HgInS2 (P63/mmc)

HgInS2 was derived from TlInS2 (P63/mmc) by replacing Tl by Hg.

PBEsol: plane-wave DFT (VASP), gave the structure
MACE-MPA-0: machine-learned potential, relaxed for itself

Computing times, on virtual CPUs of a shared server
Method | k-points | One run
PBEsol (VASP) | 12×12×3 | 2.8 min on 1 CPU
r2SCAN (VASP) | 12×12×3 | 4.7 min on 2 CPUs
MACE-MPA-0 | n/a | under 1 s on 1 CPU
One run is the wall time to compute the 8-atom cell from scratch, at fixed geometry with those k-points, plus any analysis of its bands, orbitals and charges, which differs between methods.

A machine-learned potential finds that this structure, once disturbed, distorts and gains at least 86 meV per atom. The density of states is a broadened average over interpolated bands, and can be 20% or more from the value at the Fermi level itself. The formation energy's elemental references include the S8 molecule.

Method | Formation energy (eV/atom) | Volume per atom (Å³) | Density of states at E_F (states/eV per atom)
PBEsol | −0.334 | 21.04 | 0.26
MACE-MPA-0 | −0.258 | 23.06 | n/a

It has no band gap in PBEsol, and the states at the Fermi level are mainly Hg s and S p.

At 0 K, MACE-MPA-0 finds it unstable, with imaginary vibration at the zone centre (down to 57i cm⁻¹).

The crystal is hexagonal (P63/mmc). Its primitive cell in extended XYZ format, in Å:
8
Lattice="0 -3.2965 1.9032 0 3.2965 1.9032 -13.4147 0 0" pbc="T T T"
S -11.925 1.099 1.903
S -5.217 -1.099 1.903
S -8.197 1.099 1.903
S -1.49 -1.099 1.903
In -6.707 0 0
In 0 0 0
Hg -10.061 -1.099 1.903
Hg -3.354 1.099 1.903